Cubic Nb2TiMo from first principles

This crystal was built from Nb2WMo (Fm-3m) by replacing W by Ti.

How was it computed?
r2SCAN: meta-GGA DFT (our DFT code), gave the structure
HSE06: hybrid DFT (our DFT code), relaxed for itself

Computing times, on virtual CPUs of a shared AMD EPYC server
Method | k-points | One run
r2SCAN (our DFT code) | 11×11×11 | 17 s on 1 CPU
MS0 (VASP) | 11×11×11 | not given
rSCAN (GPAW) | 11×11×11 | not given
HSE06 (our DFT code) | 9×9×9 | 27 s on 4 CPUs
One run is the wall time to compute the 4-atom cell from scratch, at fixed geometry with those k-points, plus any analysis of its bands, orbitals and charges, which differs between methods.

The plasma energy is the unscreened one, from the bands' slopes on the Fermi surface, which was sampled on a fine grid of its own, and not on the k-mesh. It is not the plasmon's energy, which is shifted by transitions between bands. Among metals that have been measured, Drude fits to optical data mostly come within 10% of such values for simple and noble metals. They are up to about 40% lower for transition metals and their compounds, and lower still for strongly correlated ones. The resistivity is only the part that phonons cause in a perfect, ordered crystal, by the Boltzmann equation with harmonic phonons and no thermal expansion. In tests, half of 74 compounds measured 1.1 to 2 times r2SCAN's value, or 1.2 to 2.1 times PBEsol's, in part from their defects. A quarter measured more, carbides often several times as much, and a few about a third less than was computed. With a mean free path under about 3 nm a real metal's resistivity begins to saturate. That is left out, and may be why PBEsol puts titanium's and vanadium's about 25% high. Vanadium's is 60% high in r2SCAN, which makes its coupling too strong. HSE06 tends to make a metal's bands too wide and its moments too large, so a GGA is often nearer to measurement.

Where are the atoms?
{"space_group": "Fm-3m (No. 225)", "abc_angstrom": [6.474, 6.474, 6.474], "angles": [90, 90, 90], "sites": [["Nb", "8c", 0.25, 0.25, 0.25], ["Mo", "4b", 0, 0, 0.5], ["Ti", "4a", 0, 0, 0]]}

What does the calculation predict?
Formation energy (eV/atom): r2SCAN gives −0.025, HSE06 gives 0.014
Volume per atom (Å³): r2SCAN gives 16.96, HSE06 gives 16.78
Resistivity from phonons at 300 K (mean over directions), in μΩ cm: r2SCAN gives 26.4
Drude plasma energy (mean over directions), in eV: r2SCAN gives 7.53

It has no band gap in r2SCAN, and the states at the Fermi level are mainly Nb d and Ti d. It has none in HSE06 either.

What has been measured?
A sample of this composition has been made, with a cell that fits Im-3m (Li et al., 2025).

What is known of its stability?
At 0 K, r2SCAN finds no imaginary vibration in a supercell of 256 atoms.